Relaxed structures: P

The crystal structure of P was changed from Pa-3 to P213, P63/mmc or P42/mnm. The composition was held, and the atoms and the lattice relaxed within each structure's symmetry.

P (Pa-3), unstable to distortion according to a learned potential, relaxed in vdW-DF3-opt2 (Quantum ESPRESSO):
{"group": "Pa-3", "cell": {"a": 6.267}, "sites": [["P", "8c", 0.0888, 0.0888, 0.0888]]}

P (Pm-3m), unstable to distortion according to a learned potential, relaxed in rev-vdW-DF2 (VASP):
{"group": "Pm-3m", "cell": {"a": 2.447}, "sites": [["P", "1a", 0, 0, 0]]}

P (Pm-3m), unstable to distortion according to a learned potential, relaxed in vdW-DF3-opt2 (Quantum ESPRESSO):
{"group": "Pm-3m", "cell": {"a": 2.45}, "sites": [["P", "1a", 0, 0, 0]]}

P (Pm-3m), unstable to distortion according to a learned potential, relaxed in r2SCAN+rVV10 (VASP):
{"group": "Pm-3m", "cell": {"a": 2.428}, "sites": [["P", "1a", 0, 0, 0]]}

P (P42/mnm), unstable to distortion according to a learned potential, relaxed in r2SCAN+D3(BJ) (VASP):
{"group": "P4_2/mnm", "cell": {"a": 3.569, "c": 5.758}, "sites": [["P", "4f", 0.2024, 0.2024, 0]]}

P (P42/mnm), unstable to distortion according to a learned potential, relaxed in vdW-DF3-opt2 (Quantum ESPRESSO):
{"group": "P4_2/mnm", "cell": {"a": 3.579, "c": 5.604}, "sites": [["P", "4f", 0.2065, 0.2065, 0]]}

P (P42/mnm), unstable to distortion according to a learned potential, relaxed in r2SCAN+rVV10 (VASP):
{"group": "P4_2/mnm", "cell": {"a": 3.593, "c": 5.805}, "sites": [["P", "4f", 0.2009, 0.2009, 0]]}
